Orthorhombic CdHgH2F2 from first principles

CdHgH2F2 was derived from MgZnH2F2 (Cmmm; itself made from MgF2 by substitution) by replacing Mg by Cd, then replacing Zn by Hg.

How was it computed?
PBE+D3(BJ): plane-wave DFT (VASP), gave the structure

Computing times, on virtual CPUs of a shared server
Method | k-points | One run
PBE+D3(BJ) (VASP) | 8×8×12 | 4.8 min on 1 CPU
One run is the wall time to compute the 6-atom cell from scratch, at fixed geometry with those k-points, plus any analysis of its bands, orbitals and charges, which differs between methods.

A machine-learned potential finds that this structure, once disturbed, distorts and gains at least 167 meV per atom. The density of states is a broadened average over interpolated bands, and can be 20% or more from the value at the Fermi level itself.

Where are the atoms?
The crystal is orthorhombic, Cmmm (No. 65), with a = 6.403 Å, b = 8.221 Å, c = 3.289 Å. Its sites are H 4h (0.174, 0, 1/2); F 4i (0, 0.318, 0); Cd 2c (0, 1/2, 1/2); Hg 2a (0, 0, 0).

What does the calculation predict?
Formation energy (eV/atom): PBE+D3(BJ) gives −0.670
Volume per atom (Å³): PBE+D3(BJ) gives 14.43
Density of states at E_F (states/eV per atom): PBE+D3(BJ) gives 0.12

It has no band gap in PBE+D3(BJ).